Relaxed structures: MoPt

In MoPt, every Mo atom was replaced by Fe, Nb, Ta or W. Each began in the structure of MoPt, and the atoms and the lattice relaxed within its symmetry.

MoPt (Amm2), relaxed in r2SCAN (our DFT code):
{"group": "Amm2", "cell": {"a": 4.466, "b": 8.47, "c": 4.827}, "sites": [["Mo", "2a", 0, 0, 0.0007], ["Mo", "4e", 0.5, 0.1681, 0.1495], ["Pt", "2b", 0.5, 0, 0.6442], ["Pt", "4d", 0, 0.1682, 0.4871]]}

MoPt (Amm2), relaxed in PBEsol (our DFT code):
{"group": "Amm2", "cell": {"a": 4.443, "b": 8.414, "c": 4.803}, "sites": [["Mo", "2a", 0, 0, 0.999], ["Mo", "4e", 0.5, 0.1679, 0.15], ["Pt", "2b", 0.5, 0, 0.6454], ["Pt", "4d", 0, 0.1683, 0.4868]]}

MoPt (Amm2), relaxed in OFR2 (VASP):
{"group": "Amm2", "cell": {"a": 4.452, "b": 8.434, "c": 4.812}, "sites": [["Mo", "2a", 0, 0, 0.9996], ["Mo", "4e", 0.5, 0.168, 0.1499], ["Pt", "2b", 0.5, 0, 0.6449], ["Pt", "4d", 0, 0.1682, 0.4869]]}

MoPt (Amm2), relaxed in HSE06 (our DFT code):
{"group": "Amm2", "cell": {"a": 4.442, "b": 8.444, "c": 4.797}, "sites": [["Mo", "2a", 0, 0, 0.0027], ["Mo", "4e", 0.5, 0.1684, 0.1484], ["Pt", "2b", 0.5, 0, 0.6421], ["Pt", "4d", 0, 0.1682, 0.4882]]}

FePt (Amm2), spin-polarized, relaxed in OFR2 (VASP):
{"group": "Amm2", "cell": {"a": 4.339, "b": 7.898, "c": 4.781}, "sites": [["Fe", "2a", 0, 0, 0.0339], ["Fe", "4e", 0.5, 0.1593, 0.8292], ["Pt", "2b", 0.5, 0, 0.3272], ["Pt", "4d", 0, 0.1721, 0.5312]]}

NbPt (Amm2), relaxed in PBEsol (our DFT code):
{"group": "Amm2", "cell": {"a": 4.578, "b": 8.445, "c": 5.008}, "sites": [["Nb", "2a", 0, 0, 0.0411], ["Nb", "4e", 0.5, 0.1706, 0.8263], ["Pt", "2b", 0.5, 0, 0.3458], ["Pt", "4d", 0, 0.1683, 0.5213]]}

NbPt (Amm2), relaxed in OFR2 (VASP):
{"group": "Amm2", "cell": {"a": 4.641, "b": 8.314, "c": 5.072}, "sites": [["Nb", "2a", 0, 0, 0.061], ["Nb", "4e", 0.5, 0.1708, 0.814], ["Pt", "2b", 0.5, 0, 0.3303], ["Pt", "4d", 0, 0.1678, 0.5314]]}

TaPt (Amm2), relaxed in PBEsol (our DFT code):
{"group": "Amm2", "cell": {"a": 4.628, "b": 8.29, "c": 5.084}, "sites": [["Pt", "2b", 0.5, 0, 0.3327], ["Pt", "4d", 0, 0.169, 0.5296], ["Ta", "2a", 0, 0, 0.0615], ["Ta", "4e", 0.5, 0.1696, 0.8143]]}

TaPt (Amm2), relaxed in OFR2 (VASP):
{"group": "Amm2", "cell": {"a": 4.64, "b": 8.28, "c": 5.104}, "sites": [["Pt", "2b", 0.5, 0, 0.3296], ["Pt", "4d", 0, 0.169, 0.5319], ["Ta", "2a", 0, 0, 0.0649], ["Ta", "4e", 0.5, 0.1696, 0.8118]]}

WPt (Amm2), relaxed in OFR2 (VASP):
{"group": "Amm2", "cell": {"a": 4.478, "b": 8.441, "c": 4.832}, "sites": [["Pt", "2b", 0.5, 0, 0.6436], ["Pt", "4d", 0, 0.1685, 0.4871], ["W", "2a", 0, 0, 0], ["W", "4e", 0.5, 0.1679, 0.15]]}

TaPt (Amm2), held on the lattice of MoPt, relaxed in r2SCAN (our DFT code):
{"group": "Amm2", "cell": {"a": 4.466, "b": 8.469, "c": 4.828}, "sites": [["Pt", "2b", 0.5, 0, 0.6513], ["Pt", "4d", 0, 0.1694, 0.4809], ["Ta", "2a", 0, 0, 0.9616], ["Ta", "4e", 0.5, 0.1686, 0.1717]]}

TaPt (Amm2), held on the lattice of MoPt, relaxed in PBEsol (our DFT code):
{"group": "Amm2", "cell": {"a": 4.443, "b": 8.414, "c": 4.803}, "sites": [["Pt", "2b", 0.5, 0, 0.6499], ["Pt", "4d", 0, 0.1689, 0.4823], ["Ta", "2a", 0, 0, 0.9658], ["Ta", "4e", 0.5, 0.169, 0.1689]]}

TaPt (Amm2), held on the lattice of MoPt, relaxed in OFR2 (VASP):
{"group": "Amm2", "cell": {"a": 4.452, "b": 8.435, "c": 4.811}, "sites": [["Pt", "2b", 0.5, 0, 0.6505], ["Pt", "4d", 0, 0.1691, 0.4816], ["Ta", "2a", 0, 0, 0.9641], ["Ta", "4e", 0.5, 0.1687, 0.1701]]}
